Crystal record: Ta3As5 (Pmmm)

Ta3As5 was derived from Ta3Ge5 (Pmmm; itself made from Ti3Al5 by substitution) by replacing Ge by As.

How was it computed?
Structure relaxed by PBE in the program VASP. Relaxed separately: the machine-learned potential PET-OMat-S and revTPSS (VASP).

Computing times, on virtual CPUs of a shared server
Method | k-points | One run
PBE (VASP) | 10×10×4 | 3.3 min on 2 CPUs
revTPSS (VASP) | 10×10×4 | 2.4 min on 8 CPUs
PET-OMat-S | n/a | under 1 s on 1 CPU
One run is the wall time to compute the 8-atom cell from scratch, at fixed geometry with those k-points, plus any analysis of its bands, orbitals and charges, which differs between methods.

The cell's proportions changed by 36% as it relaxed. A machine-learned potential finds that this structure, once disturbed, distorts and gains at least 24 meV per atom. The density of states is a broadened average over interpolated bands, and can be 20% or more from the value at the Fermi level itself.

Where are the atoms?
The crystal is orthorhombic, Pmmm (No. 47), with a = 3.278 Å, b = 4.504 Å, c = 9.364 Å. Its sites are As 1a (0, 0, 0), 1c (0, 0, 1/2), 1h (1/2, 1/2, 1/2), 2r (0, 1/2, 0.224); Ta 2s (1/2, 0, 0.249), 1f (1/2, 1/2, 0).

What does the calculation predict?
Property | Method and value
Formation energy (eV/atom) | PBE gives −0.060, PET-OMat-S gives −0.054
Volume per atom (Å³) | PBE gives 17.28, PET-OMat-S gives 17.21, revTPSS gives 16.66
Bulk modulus (GPa) | PET-OMat-S gives 138
Density of states at E_F (states/eV per atom) | PBE gives 0.56, revTPSS gives 0.54

It has no band gap in PBE, and the states at the Fermi level are mainly Ta d and As p.

What is known of its stability?
At 0 K, PET-OMat-S finds it unstable, with imaginary vibration at the zone centre (down to 83i cm⁻¹).